Relaxed structures: TiN

In TiN, a fraction x of the Ti atoms was replaced by Zr. Every composition used one cell of 8 atoms with 4 of these sites, and the atoms and the lattice relaxed.

ZrTi3N4 (Pm-3m), relaxed in LDA (Quantum ESPRESSO):
{"group": "Pm-3m", "cell": {"a": 4.284}, "sites": [["N", "1b", 0.5, 0.5, 0.5], ["N", "3d", 0, 0, 0.5], ["Ti", "3c", 0, 0.5, 0.5], ["Zr", "1a", 0, 0, 0]]}

Zr3TiN4 (Pm-3m), relaxed in LDA (Quantum ESPRESSO):
{"group": "Pm-3m", "cell": {"a": 4.457}, "sites": [["N", "1a", 0, 0, 0], ["N", "3c", 0, 0.5, 0.5], ["Ti", "1b", 0.5, 0.5, 0.5], ["Zr", "3d", 0, 0, 0.5]]}
